Relaxed structures: InGaAl2O6

A uniaxial stress strained InGaAl2O6 along [1-100]. Positive strain is tensile. The atoms and the rest of the lattice relaxed, so that the only stress is the imposed one.

InGaAl2O6 (R3), +1.5% uniaxial strain along [1-100], relaxed in PBE:
10
Lattice="-1.4939 -2.5178 -4.5713 -1.4936 2.5041 -4.5639 2.9467 -0.0066 -4.5544" pbc="T T T"
Ga -0.05 -0.012 -11.79
Al -0.02 -0.014 -8.934
O -0.129 -1.723 -8.07
O 1.54 0.764 -8.07
O -1.49 0.931 -8.072
O 1.282 -1.054 -5.643
O -1.588 -0.586 -5.638
O 0.268 1.617 -5.642
Al -0.022 -0.012 -4.754
In 0.004 -0.012 -1.835

InGaAl2O6 (R3), +3% uniaxial strain along [1-100], relaxed in PBE:
10
Lattice="-1.5321 -2.5088 -4.5705 -1.5308 2.4828 -4.5566 2.9746 -0.0118 -4.5346" pbc="T T T"
Ga -0.106 -0.021 -11.771
Al -0.043 -0.026 -8.916
O -0.162 -1.72 -8.051
O 1.535 0.756 -8.053
O -1.542 0.917 -8.057
O 1.285 -1.053 -5.632
O -1.627 -0.596 -5.623
O 0.259 1.602 -5.63
Al -0.047 -0.022 -4.748
In 0.008 -0.024 -1.827

InGaAl2O6 (R3), +4.5% uniaxial strain along [1-100], relaxed in PBE:
10
Lattice="-1.5735 -2.4987 -4.5734 -1.5706 2.4618 -4.5538 2.9996 -0.0159 -4.5155" pbc="T T T"
Ga -0.172 -0.026 -11.762
Al -0.072 -0.036 -8.905
O -0.2 -1.714 -8.035
O 1.523 0.751 -8.042
O -1.599 0.905 -8.048
O 1.286 -1.053 -5.624
O -1.666 -0.607 -5.61
O 0.245 1.586 -5.621
Al -0.078 -0.033 -4.746
In 0.011 -0.037 -1.82

InGaAl2O6 (R3), +4.5% uniaxial strain along [1-100], other dimensions held, relaxed in PBE:
10
Lattice="-1.5239 -2.5258 -4.5754 -1.5239 2.5258 -4.5754 3.0478 0 -4.5754" pbc="T T T"
Ga -0.028 0.018 -11.841
Al 0.015 -0.006 -8.965
O -0.108 -1.714 -8.081
O 1.612 0.792 -8.095
O -1.515 0.961 -8.091
O 1.35 -1.057 -5.657
O 0.287 1.634 -5.652
O -1.62 -0.595 -5.634
Al -0.012 -0.011 -4.777
In 0.018 -0.022 -1.837
